Computed properties of Rh2AgCu3 (Pm)

This crystal was modelled from Ni2AgCu3 (Pm; itself made from Cu by substitution) by replacing Ni by Rh.

The geometry is from PBEsol (VASP, 500 eV cutoff) under symmetry constraints. Values from the machine-learned potential MACE-MPA-0 follow a separate relaxation.

Computing times, on virtual CPUs of a shared server
Method | k-points | One run
PBEsol (VASP) | 9×15×6 | 2.6 min on 2 CPUs
MACE-MPA-0 | n/a | under 1 s on 1 CPU
One run is the wall time to compute the 6-atom cell from scratch, at fixed geometry with those k-points, plus any analysis of its bands, orbitals and charges, which differs between methods.

The density of states is a broadened average over interpolated bands, and can be 20% or more from the value at the Fermi level itself.

The crystal is monoclinic (Pm). Its primitive cell in fractional coordinates:
a, b, c = 4.57, 2.659, 6.452 Å; α, β, γ = 90°, 90.74°, 90°
Rh 0.9984 0 0.985
Rh 0.506 0.5 0.9989
Cu 0.8212 0.5 0.6616
Cu 0.6668 0 0.3366
Cu 0.3414 0 0.6731
Ag 0.1661 0.5 0.3448

Formation energy (eV/atom): PBEsol gives 0.103, MACE-MPA-0 gives 0.101
Volume per atom (Å³): PBEsol gives 13.07, MACE-MPA-0 gives 13.85
Bulk modulus (GPa): MACE-MPA-0 gives 148
Density of states at E_F (states/eV per atom): PBEsol gives 0.83

It has no band gap in PBEsol, and the states at the Fermi level are mainly Rh d.

At 0 K, MACE-MPA-0 finds no imaginary vibration in a supercell of 48 atoms. In PBEsol it is unstable against its elements.